Relaxed structures: NaScO2

Biaxial strain was applied to NaScO2 in the (0001) plane. Positive strain is tensile. The atoms and the rest of the lattice relaxed, so that the only stress is the imposed one.

NaScO2 (R-3m), relaxed in PBEsol (Quantum ESPRESSO):
{"group": "R-3m", "cell": {"a": 3.146, "c": 16.24}, "sites": [["Na", "3b", 0, 0, 0.5], ["O", "6c", 0, 0, 0.2657], ["Sc", "3a", 0, 0, 0]]}

NaScO2 (R-3m), relaxed in PW91 (VASP):
{"group": "R-3m", "cell": {"a": 3.182, "c": 16.42}, "sites": [["Na", "3b", 0, 0, 0.5], ["O", "6c", 0, 0, 0.2656], ["Sc", "3a", 0, 0, 0]]}

NaScO2 (R-3m), -1% biaxial strain in the (0001) plane, relaxed in PBEsol (Quantum ESPRESSO):
{"group": "R-3m", "cell": {"a": 3.115, "c": 16.316}, "sites": [["Na", "3b", 0, 0, 0.5], ["O", "6c", 0, 0, 0.2654], ["Sc", "3a", 0, 0, 0]]}

NaScO2 (R-3m), -1% biaxial strain in the (0001) plane, relaxed in PW91 (VASP):
{"group": "R-3m", "cell": {"a": 3.15, "c": 16.491}, "sites": [["Na", "3b", 0, 0, 0.5], ["O", "6c", 0, 0, 0.2653], ["Sc", "3a", 0, 0, 0]]}

NaScO2 (R-3m), -1% biaxial strain in the (0001) plane, relaxed in r2SCAN (GPAW):
{"group": "R-3m", "cell": {"a": 3.127, "c": 16.301}, "sites": [["Na", "3b", 0, 0, 0.5], ["O", "6c", 0, 0, 0.265], ["Sc", "3a", 0, 0, 0]]}

NaScO2 (R-3m), +1% biaxial strain in the (0001) plane, relaxed in PBEsol (Quantum ESPRESSO):
{"group": "R-3m", "cell": {"a": 3.178, "c": 16.166}, "sites": [["Na", "3b", 0, 0, 0.5], ["O", "6c", 0, 0, 0.266], ["Sc", "3a", 0, 0, 0]]}

NaScO2 (R-3m), +1% biaxial strain in the (0001) plane, relaxed in PW91 (VASP):
{"group": "R-3m", "cell": {"a": 3.214, "c": 16.349}, "sites": [["Na", "3b", 0, 0, 0.5], ["O", "6c", 0, 0, 0.266], ["Sc", "3a", 0, 0, 0]]}

NaScO2 (R-3m), +1% biaxial strain in the (0001) plane, relaxed in r2SCAN (GPAW):
{"group": "R-3m", "cell": {"a": 3.19, "c": 16.153}, "sites": [["Na", "3b", 0, 0, 0.5], ["O", "6c", 0, 0, 0.2656], ["Sc", "3a", 0, 0, 0]]}

NaScO2 (R-3m), +2% biaxial strain in the (0001) plane, relaxed in PBEsol (Quantum ESPRESSO):
{"group": "R-3m", "cell": {"a": 3.209, "c": 16.091}, "sites": [["Na", "3b", 0, 0, 0.5], ["O", "6c", 0, 0, 0.2663], ["Sc", "3a", 0, 0, 0]]}

NaScO2 (R-3m), +2% biaxial strain in the (0001) plane, relaxed in PW91 (VASP):
{"group": "R-3m", "cell": {"a": 3.246, "c": 16.279}, "sites": [["Na", "3b", 0, 0, 0.5], ["O", "6c", 0, 0, 0.2663], ["Sc", "3a", 0, 0, 0]]}

NaScO2 (R-3m), +2% biaxial strain in the (0001) plane, relaxed in r2SCAN (GPAW):
{"group": "R-3m", "cell": {"a": 3.222, "c": 16.078}, "sites": [["Na", "3b", 0, 0, 0.5], ["O", "6c", 0, 0, 0.2659], ["Sc", "3a", 0, 0, 0]]}

NaScO2 (R-3m), +2% biaxial strain in the (0001) plane, other dimensions held, relaxed in PBEsol (Quantum ESPRESSO):
{"group": "R-3m", "cell": {"a": 3.209, "c": 16.241}, "sites": [["Na", "3b", 0, 0, 0.5], ["O", "6c", 0, 0, 0.2667], ["Sc", "3a", 0, 0, 0]]}

NaScO2 (R-3m), +2% biaxial strain in the (0001) plane, other dimensions held, relaxed in PW91 (VASP):
{"group": "R-3m", "cell": {"a": 3.246, "c": 16.42}, "sites": [["Na", "3b", 0, 0, 0.5], ["O", "6c", 0, 0, 0.2666], ["Sc", "3a", 0, 0, 0]]}

NaScO2 (R-3m), +2% biaxial strain in the (0001) plane, other dimensions held, relaxed in r2SCAN (GPAW):
{"group": "R-3m", "cell": {"a": 3.222, "c": 16.227}, "sites": [["Na", "3b", 0, 0, 0.5], ["O", "6c", 0, 0, 0.2663], ["Sc", "3a", 0, 0, 0]]}
